Relaxed structures: Nb4N3

The amount of Co in Nb4N3 was varied, by putting it in place of one Nb atom (4-fold site) in cells of 35, 14 and 7 atoms. In each cell the atoms and the lattice relaxed.

Co substituting for Nb (4-fold site) in Nb4N3 (I4/mmm), 5% Co, spin-polarized, relaxed in r2SCAN:
{"group": "C2/m", "cell": {"a": 13.813, "b": 8.596, "c": 9.783, "beta": 134.73}, "sites": [["Co", "2d", 0, 0.5, 0.5], ["N", "2b", 0, 0.5, 0], ["N", "4h", 0, 0.266, 0.5], ["N", "4i", 0.1037, 0, 0.4012], ["N", "4i", 0.2022, 0.5, 0.8045], ["N", "8j", 0.0994, 0.2506, 0.8993], ["N", "8j", 0.1982, 0.2493, 0.3007], ["Nb", "2c", 0, 0, 0.5], ["Nb", "4g", 0, 0.2391, 0], ["Nb", "4i", 0.0955, 0, 0.8938], ["Nb", "4i", 0.1061, 0.5, 0.9049], ["Nb", "4i", 0.1993, 0.5, 0.3006], ["Nb", "4i", 0.2007, 0, 0.294], ["Nb", "8j", 0.0971, 0.2545, 0.4052], ["Nb", "8j", 0.1986, 0.2391, 0.7975]]}

Co substituting for Nb (4-fold site) in Nb4N3 (I4/mmm), 5% Co, spin-polarized, relaxed in PBEsol:
{"group": "C2/m", "cell": {"a": 13.714, "b": 8.555, "c": 9.711, "beta": 134.8}, "sites": [["Co", "2d", 0, 0.5, 0.5], ["N", "2b", 0, 0.5, 0], ["N", "4h", 0, 0.2656, 0.5], ["N", "4i", 0.1025, 0, 0.4], ["N", "4i", 0.1988, 0.5, 0.7993], ["N", "8j", 0.0996, 0.2502, 0.8994], ["N", "8j", 0.1985, 0.2494, 0.3012], ["Nb", "2c", 0, 0, 0.5], ["Nb", "4g", 0, 0.2443, 0], ["Nb", "4i", 0.0966, 0, 0.8949], ["Nb", "4i", 0.1042, 0.5, 0.9029], ["Nb", "4i", 0.1991, 0.5, 0.301], ["Nb", "4i", 0.2008, 0, 0.2955], ["Nb", "8j", 0.0971, 0.2503, 0.4042], ["Nb", "8j", 0.1986, 0.2456, 0.7974]]}

Co substituting for Nb (4-fold site) in Nb4N3 (I4/mmm), 12.5% Co, spin-polarized, relaxed in r2SCAN:
14
Lattice="-2.1605 2.2006 4.2691 2.1605 -2.2006 4.2691 4.3238 4.4042 0" pbc="T T T"
N 4.315 4.396 0
Nb 2.114 2.172 2.055
N 4.323 2.203 2.136
Nb 0.048 0.031 2.214
N 2.161 0.001 2.243
Co 2.161 0.001 4.269
Nb 0.001 2.201 4.269
N 2.171 2.211 4.269
Nb 4.323 2.203 4.269
Nb 2.163 4.403 4.269
Nb 0.048 0.031 6.324
N 2.161 0.001 6.295
N 4.323 2.203 6.402
Nb 2.114 2.172 6.483

Co substituting for Nb (4-fold site) in Nb4N3 (I4/mmm), 12.5% Co, spin-polarized, relaxed in PBEsol:
14
Lattice="-2.1495 2.1755 4.2519 2.1495 -2.1755 4.2519 4.2981 4.3503 0" pbc="T T T"
Nb 0.049 0.024 2.15
Nb 2.1 2.151 2.102
N 4.298 2.175 2.128
N 2.149 0 2.242
N 2.138 -2.151 4.252
Co 2.149 0 4.252
Nb 0 2.175 4.252
N 2.161 2.151 4.252
Nb 4.298 2.175 4.252
Nb 2.149 4.35 4.252
N 2.149 0 6.262
Nb 0.049 0.024 6.354
Nb 2.1 2.151 6.401
N 4.298 2.175 6.376

Co substituting for Nb (4-fold site) in Nb4N3 (I4/mmm), 12.5% Co, spin-polarized, relaxed in HSE06:
14
Lattice="-2.148 2.1956 4.2462 2.148 -2.1956 4.2462 4.2951 4.3905 0" pbc="T T T"
Nb 2.096 2.169 2.022
N 2.147 4.391 2.124
Nb 0.051 0.027 2.224
N 2.148 0 2.214
Co 2.148 0 4.246
Nb 0 2.195 4.246
N 2.154 2.198 4.246
Nb 4.295 2.195 4.246
N 6.437 2.192 4.246
Nb 2.147 4.391 4.246
Nb 0.051 0.027 6.269
N 2.148 0 6.279
N 2.147 4.391 6.368
Nb 2.096 2.169 6.47

Co substituting for Nb (4-fold site) in Nb4N3 (I4/mmm), 25% Co, relaxed in r2SCAN:
7
Lattice="0 -4.4024 0 -4.2748 0 0 -2.1374 -2.2012 -4.117" pbc="T T T"
Nb -4.275 -4.402 -2.208
N -2.137 -4.402 -2.199
N -4.275 -2.201 -1.918
Nb -2.137 -2.201 -1.909
Co 0 -2.201 0
Nb -2.137 0 0
N 0 0 0

Co substituting for Nb (4-fold site) in Nb4N3 (I4/mmm), 25% Co, relaxed in PBEsol:
7
Lattice="0 -4.3525 0 -4.2478 0 0 -2.1239 -2.1763 -4.1222" pbc="T T T"
N -2.124 -4.353 -2.198
Nb -4.248 -4.353 -2.139
Nb -2.124 -2.176 -1.983
N -4.248 -2.176 -1.924
Co 0 -2.176 0
Nb -2.124 0 0
N 0 0 0

Co substituting for Nb (4-fold site) in Nb4N3 (I4/mmm), 25% Co, relaxed in HSE06:
7
Lattice="0 -4.3293 0 -4.2702 0 0 -2.1351 -2.1646 -4.1321" pbc="T T T"
Nb -4.27 -4.329 -2.211
N -2.135 -4.329 -2.205
N -4.27 -2.165 -1.927
Nb -2.135 -2.165 -1.921
Co 0 -2.165 0
Nb -2.135 0 0
N 0 0 0
